Relaxed structures: RbO3Cl

One point defect at a time was put into RbO3Cl: O vacancy; Cl vacancy; Rb vacancy. The perfect cell has 35 atoms. Its lattice was held, and the atoms relaxed.

RbO3Cl (R3m), relaxed in PBE (VASP):
{"group": "R3m", "cell": {"a": 6.067, "c": 9.215}, "sites": [["Cl", "3a", 0, 0, 0.5094], ["O", "9b", 0.0668, 0.5334, 0.1146], ["Rb", "3a", 0, 0, 0.0227]]}

A neutral O vacancy in RbO3Cl (R3m), 35-atom cell, relaxed in PBE (VASP):
34
Lattice="0 0 9.2147 9.1 -1.7513 -3.0716 -3.0333 8.7565 -3.0716" pbc="T T T"
O 4.293 5.895 -4.132
Rb 6.062 3.427 -3.46
Cl -0.034 6.98 -1.654
Cl 3.09 1.792 -1.596
Cl 6.074 6.916 -1.63
O 4.288 2.573 -1.109
O -0.036 5.557 -1.149
O -1.274 7.642 -1.098
O 3.165 0.427 -0.954
O 1.863 2.471 -1.031
O 1.15 7.669 -1.017
Rb 2.948 5.283 -0.196
Rb 6.143 -0.043 -0.067
Cl 6.051 3.536 1.419
Cl -0.047 3.597 1.449
O -0.074 2.208 2.043
O -1.268 4.32 1.966
O 1.158 4.294 2.034
O 4.837 4.256 1.953
O 7.801 -1.24 2.11
O 6.07 2.169 2.057
O 3.035 7.36 2.057
Rb 2.919 1.685 2.909
Rb 0.088 7.086 2.95
Cl 6.085 -0.025 4.498
Cl 3.051 5.242 4.523
O 4.88 0.713 5.032
O 7.304 0.688 5.033
O 3.033 3.823 5.041
O -1.839 6.03 5.008
O 1.868 5.948 5.143
O 1.31 0.523 5.182
Rb 0.036 3.38 5.879
Rb 0.002 0.06 9.006

A neutral Cl vacancy in RbO3Cl (R3m), 35-atom cell, spin-polarized, relaxed in PBE (VASP):
34
Lattice="0 0 9.2147 9.1 -1.7513 -3.0716 -3.0333 8.7565 -3.0716" pbc="T T T"
O 4.224 5.874 -4.099
Rb 6.1 3.685 -3.124
Cl 3.051 1.751 -1.651
Cl 0.036 7.04 -1.632
O 3.056 0.342 -1.111
O 1.792 2.41 -1.135
O 1.27 7.732 -1.1
O -1.155 7.782 -1.074
O 4.216 2.471 -1.021
O 0.014 5.658 -1.022
O 6.191 5.765 -0.841
Rb 3.138 5.356 -0.227
Rb 6.257 -0.075 -0.139
Cl 0.043 3.526 1.417
Cl 6.081 3.522 1.443
O 1.274 4.224 1.94
O 0.071 2.12 1.967
O 6.076 2.103 1.962
O -1.149 4.214 2.045
O 4.86 4.2 2.017
O 3.012 7.423 2.083
O 8.072 -1.002 2.234
Rb 3.062 1.772 2.727
Rb 0.03 6.959 2.878
Rb 6.039 6.998 2.85
Cl 3.008 5.198 4.523
Cl 6.015 0.057 4.56
O 0.128 0.09 4.975
O 4.739 0.709 5.035
O 2.99 3.784 5.052
O 1.801 5.899 5.099
O -1.815 5.955 5.121
O 7.16 0.821 5.179
Rb -0.074 3.55 6.004

A neutral Rb vacancy in RbO3Cl (R3m), 35-atom cell, spin-polarized, relaxed in PBE (VASP):
{"group": "R3", "cell": {"a": 16.051, "c": 9.215}, "sites": [["Cl", "3a", 0, 0, 0.4862], ["Cl", "9b", 0.0494, 0.8038, 0.1591], ["Cl", "9b", 0.134, 0.4164, 0.4965], ["O", "9b", 0.0065, 0.5202, 0.871], ["O", "9b", 0.0153, 0.4029, 0.2066], ["O", "9b", 0.0322, 0.8749, 0.2403], ["O", "9b", 0.0445, 0.2221, 0.8921], ["O", "9b", 0.0634, 0.692, 0.8757], ["O", "9b", 0.0952, 0.0188, 0.5464], ["O", "9b", 0.2054, 0.7748, 0.5642], ["Rb", "9b", 0.0438, 0.8187, 0.6588], ["Rb", "9b", 0.1505, 0.4377, 0.9575]]}
